Relaxed structures: Ca2Au2Cu

Films of Ca2Au2Cu with (100) faces were cut to different thicknesses. Each has the bulk's composition, and bare surfaces. Indices refer to the conventional cell of the ordered crystal (Immm). The in-plane lattice was held at the bulk's, and all atoms relaxed.

Ca2Au2Cu (Immm), relaxed in PBEsol (VASP):
{"group": "Immm", "cell": {"a": 4.196, "b": 5.952, "c": 8.661}, "sites": [["Au", "4g", 0, 0.2614, 0], ["Ca", "4i", 0, 0, 0.2986], ["Cu", "2b", 0, 0.5, 0.5]]}

Ca2Au2Cu (Immm), relaxed in AM05 (SIESTA) (doubtful: it relaxed to a cell whose proportions differ from the given one's by over 8%):
{"group": "Immm", "cell": {"a": 4.255, "b": 5.916, "c": 8.722}, "sites": [["Au", "4g", 0, 0.2591, 0], ["Ca", "4i", 0, 0, 0.2997], ["Cu", "2b", 0, 0.5, 0.5]]}

The (100) surface of Ca2Au2Cu (Immm), 4.2 Å film, relaxed in r2SCAN (VASP):
10
Lattice="6.272 0 0 0 8.6352 0 0 0 15.0982" pbc="T T F"
Ca 3.136 1.976 6.456
Ca 3.136 6.659 6.456
Cu 0 0 6.583
Au 1.338 4.318 6.768
Au 4.934 4.318 6.768
Au 1.798 0 8.33
Au 4.474 0 8.33
Cu 3.136 4.318 8.515
Ca 0 2.342 8.642
Ca 0 6.294 8.642

The (100) surface of Ca2Au2Cu (Immm), 4.2 Å film, relaxed in PBEsol (VASP):
10
Lattice="5.9517 0 0 0 8.661 0 0 0 15.0982" pbc="T T F"
Ca 2.976 1.883 6.47
Ca 2.976 6.778 6.47
Cu 0 0 6.552
Au 1.336 4.33 6.661
Au 4.615 4.33 6.661
Au 1.639 0 8.438
Au 4.312 0 8.438
Cu 2.976 4.33 8.546
Ca 0 2.448 8.628
Ca 0 6.213 8.628

The (100) surface of Ca2Au2Cu (Immm), 4.2 Å film, relaxed in AM05 (SIESTA):
10
Lattice="5.9157 0 0 0 8.7248 0 0 0 15.0982" pbc="T T F"
Ca 2.958 1.849 6.505
Ca 2.958 6.875 6.505
Cu 0 0 6.57
Au 1.362 4.362 6.552
Au 4.554 4.362 6.552
Au 1.596 0 8.546
Au 4.32 0 8.546
Cu 2.958 4.362 8.528
Ca 0 2.513 8.593
Ca 0 6.212 8.593

The (100) surface of Ca2Au2Cu (Immm), 6.3 Å film, relaxed in r2SCAN (VASP):
15
Lattice="6.272 0 0 0 8.6352 0 0 0 17.1964" pbc="T T F"
Ca 3.136 1.878 6.542
Ca 3.136 6.757 6.542
Cu 0 0 6.737
Au 1.374 4.318 6.686
Au 4.898 4.318 6.686
Au 1.781 0 8.598
Au 4.491 0 8.598
Ca 0 2.43 8.598
Cu 3.136 4.318 8.598
Ca 0 6.205 8.598
Cu 0 0 10.459
Au 1.374 4.318 10.51
Au 4.898 4.318 10.51
Ca 3.136 1.878 10.655
Ca 3.136 6.757 10.655

The (100) surface of Ca2Au2Cu (Immm), 6.3 Å film, relaxed in PBEsol (VASP):
15
Lattice="5.9517 0 0 0 8.661 0 0 0 17.1964" pbc="T T F"
Ca 2.976 1.822 6.498
Ca 2.976 6.839 6.498
Cu 0 0 6.639
Au 1.354 4.33 6.617
Au 4.598 4.33 6.617
Au 1.634 0 8.598
Au 4.318 0 8.598
Ca 0 2.498 8.598
Cu 2.976 4.33 8.598
Ca 0 6.163 8.598
Cu 0 0 10.558
Au 1.354 4.33 10.579
Au 4.598 4.33 10.579
Ca 2.976 1.822 10.699
Ca 2.976 6.839 10.699

The (100) surface of Ca2Au2Cu (Immm), 6.3 Å film, relaxed in AM05 (SIESTA):
15
Lattice="5.9157 0 0 0 8.7248 0 0 0 17.1964" pbc="T T F"
Ca 2.958 1.806 6.502
Ca 2.958 6.919 6.502
Cu 0 0 6.583
Au 1.373 4.362 6.555
Au 4.543 4.362 6.555
Au 1.591 0 8.598
Au 4.324 0 8.598
Ca 0 2.545 8.598
Cu 2.958 4.362 8.598
Ca 0 6.18 8.598
Cu 0 0 10.613
Au 1.373 4.362 10.641
Au 4.543 4.362 10.641
Ca 2.958 1.806 10.695
Ca 2.958 6.919 10.695

The (100) surface of Ca2Au2Cu (Immm), 8.4 Å film, relaxed in r2SCAN (VASP):
20
Lattice="6.272 0 0 0 8.6352 0 0 0 19.2946" pbc="T T F"
Ca 3.136 1.907 6.594
Ca 3.136 6.728 6.594
Cu 0 0 6.735
Au 1.379 4.318 6.725
Au 4.893 4.318 6.725
Au 1.743 0 8.577
Au 4.529 0 8.577
Ca 0 2.479 8.646
Cu 3.136 4.318 8.639
Ca 0 6.156 8.646
Ca 3.136 1.838 10.648
Ca 3.136 6.797 10.648
Cu 0 0 10.655
Au 1.393 4.318 10.718
Au 4.879 4.318 10.718
Au 1.757 0 12.569
Au 4.515 0 12.569
Cu 3.136 4.318 12.56
Ca 0 2.411 12.7
Ca 0 6.225 12.7

The (100) surface of Ca2Au2Cu (Immm), 8.4 Å film, relaxed in PBEsol (VASP):
20
Lattice="5.9517 0 0 0 8.661 0 0 0 19.2946" pbc="T T F"
Ca 2.976 1.848 6.527
Ca 2.976 6.813 6.527
Cu 0 0 6.626
Au 1.358 4.33 6.639
Au 4.594 4.33 6.639
Au 1.602 0 8.578
Au 4.35 0 8.578
Ca 0 2.54 8.619
Cu 2.976 4.33 8.619
Ca 0 6.121 8.619
Cu 0 0 10.676
Ca 2.976 1.79 10.675
Au 1.374 4.33 10.717
Au 4.578 4.33 10.717
Ca 2.976 6.871 10.675
Au 1.618 0 12.656
Au 4.333 0 12.656
Cu 2.976 4.33 12.668
Ca 0 2.483 12.768
Ca 0 6.178 12.768

The (100) surface of Ca2Au2Cu (Immm), 8.4 Å film, relaxed in AM05 (SIESTA):
20
Lattice="5.9157 0 0 0 8.7248 0 0 0 19.2946" pbc="T T F"
Ca 2.958 1.829 6.536
Ca 2.958 6.896 6.536
Cu 0 0 6.58
Au 1.372 4.362 6.557
Au 4.544 4.362 6.557
Au 1.563 0 8.589
Au 4.353 0 8.589
Ca 0 2.581 8.604
Cu 2.958 4.362 8.582
Ca 0 6.144 8.604
Cu 0 0 10.713
Ca 2.958 1.782 10.691
Au 1.395 4.362 10.705
Au 4.521 4.362 10.705
Ca 2.958 6.943 10.691
Au 1.586 0 12.737
Au 4.33 0 12.737
Cu 2.958 4.362 12.714
Ca 0 2.534 12.758
Ca 0 6.191 12.758
